Crystal record: RbLiCdTe2 (I-4m2)

This crystal was built from RbLiMgTe2 (I-4m2) by replacing Mg by Cd.

Method
VASP relaxed the cell in r2SCAN, with PBE PAW potentials (Li_sv, Rb_sv, Cd, Te), a 520 eV cutoff, Gaussian smearing of 0.02 eV. That geometry also served for the hybrid HSE06 (VASP).

Computing times, on virtual CPUs of a shared AMD EPYC server
Method | k-points | One run
r2SCAN (VASP) | 6×6×6 | 98 s on 1 CPU
SCAN (VASP) | 6×6×6 | 1.9 min on 1 CPU
revM11 (VASP) | 3×3×3 | 6.7 min on 1 CPU
HSE06 (VASP) | 3×3×3 | 2.2 min on 1 CPU
One run is the wall time to compute the 5-atom cell from scratch, at fixed geometry with those k-points, plus any analysis of its bands, orbitals and charges, which differs between methods.

Spin-orbit coupling is left out of the properties listed below, though the crystal holds Te. For the thermal conductivity, force constants were fitted to randomly displaced supercells, with k-meshes of their own, for the phonons' Boltzmann equation with three-phonon, four-phonon and isotope scattering. The crystal is perfect, ordered and at its 0 K volume, and conduction and scattering by electrons are left out. With r2SCAN or PBEsol, half of about 90 measured crystals came within a fifth and nine in ten within a factor of 2, not counting the softest and most anharmonic, for which no value is given. Heat that tunnels between modes is added, by Wigner's formula. Where no program gave Born charges under r2SCAN, PBEsol's were used, which in eleven tests changed a value by up to 4%. A random alloy can conduct several times less than an ordered one, and tens of times less if its masses differ widely. A learned potential lacks long-range dipole forces, and is typically 10 to 25% from DFT.

Structure
Tetragonal, I-4m2 (No. 119), with a = 4.605 Å, c = 15.452 Å
Li 2c (0, 1/2, 1/4)
Cd 2d (1/2, 0, 1/4)
Rb 2a (0, 0, 0)
Te 4e (0, 0, 0.3600)

Stability
At 0 K, PBEsol in the program VASP finds no imaginary vibration at the zone centre.

Properties
Band gap (eV): r2SCAN gives 1.94, HSE06 gives 2.24
Formation energy (eV/atom): r2SCAN gives −1.048
Volume per atom (Å³): r2SCAN gives 32.76
Mean lattice thermal conductivity at 300 K (W/(m K)): r2SCAN gives 0.88

In r2SCAN the gap is direct; the valence edge is mainly Te p; the conduction edge is mainly Cd s and Te s. revM11 typically makes a semiconductor's gap 4.3 eV too wide. The hybrid revM11 in the program VASP disagrees on the band gap, giving 6.21 eV. All-electron PBEsol in the program FLEUR disagrees on the band gap, giving 1.35 eV.